Relaxed structures: FeNi3B2

Films of FeNi3B2 with (110) faces were cut to different thicknesses. Each has the bulk's composition, and bare surfaces. Indices refer to the conventional cell of the ordered crystal (Fmm2). On the tetragonal axes of the simpler crystal in which Fe and Ni aren't told apart, (110) is of the type {112}. The in-plane lattice was held at the bulk's, and all atoms relaxed.

FeNi3B2 (Fmm2), spin-polarized, not the ground state, relaxed in PBEsol (VASP):
{"group": "Fmm2", "cell": {"a": 4.169, "b": 7.03, "c": 6.993}, "sites": [["B", "8b", 0.25, 0.25, 0.2487], ["Fe", "4a", 0, 0, 0.6674], ["Ni", "4a", 0, 0, 0.3353], ["Ni", "8c", 0, 0.1673, 0.9999]]}

The (110) surface of FeNi3B2 (Fmm2), 3.6 Å film, spin-polarized, not the ground state, relaxed in PBEsol (VASP):
12
Lattice="6.9925 0 0 0 4.0867 0 0 0 15.9928" pbc="T T F"
Ni 3.491 2.16 6.763
Ni 5.735 1.049 7.043
Fe 1.231 1.051 7.041
B 5.132 3.129 7.228
B 1.889 3.14 7.258
Ni 0.004 3.057 7.925
Ni 3.5 0.132 8.068
B 5.385 0.049 8.734
B 1.635 0.06 8.764
Ni 2.239 2.14 8.95
Fe 4.727 2.138 8.952
Ni 6.987 1.03 9.23

The (110) surface of FeNi3B2 (Fmm2), 5.4 Å film, spin-polarized, not the ground state, relaxed in PBEsol (VASP):
18
Lattice="6.9925 0 0 0 4.0867 0 0 0 17.7856" pbc="T T F"
Ni 3.485 2.19 6.619
Fe 1.2 1.069 7.087
Ni 5.781 1.052 7.132
B 1.833 3.166 7.198
B 5.175 3.165 7.222
Ni 3.497 0.149 7.703
Ni 0.008 3.128 8.094
B 1.715 0.083 8.893
B 5.277 0.083 8.893
Ni 2.324 2.126 8.893
Fe 4.666 2.126 8.893
Ni 0.008 1.124 9.692
Ni 3.497 0.017 10.083
B 1.833 1.087 10.588
B 5.175 1.087 10.563
Fe 1.2 3.183 10.699
Ni 5.781 3.2 10.654
Ni 3.485 2.062 11.166

The (110) surface of FeNi3B2 (Fmm2), 7.2 Å film, spin-polarized, not the ground state, relaxed in PBEsol (VASP):
24
Lattice="6.9925 0 0 0 4.0867 0 0 0 19.5785" pbc="T T F"
Ni 3.486 2.167 6.643
Ni 5.764 1.046 7.124
Fe 1.212 1.057 7.079
B 1.851 3.135 7.217
B 5.156 3.145 7.225
Ni 3.49 0.136 7.745
Ni 0.006 3.117 8.015
B 1.744 0.058 8.895
B 5.239 0.085 8.88
Ni 2.344 2.098 8.939
Fe 4.664 2.132 8.925
Ni 0.008 1.102 9.416
Ni 3.504 0.127 10.163
Ni 5.84 3.218 10.64
B 1.743 1.144 10.699
B 5.24 1.171 10.684
Fe 1.168 3.183 10.654
Ni 3.502 2.198 11.564
Ni 6.986 1.093 11.833
B 1.66 2.17 12.354
B 5.347 2.18 12.362
Ni 2.268 0.182 12.454
Fe 4.708 0.172 12.5
Ni 6.982 3.148 12.936
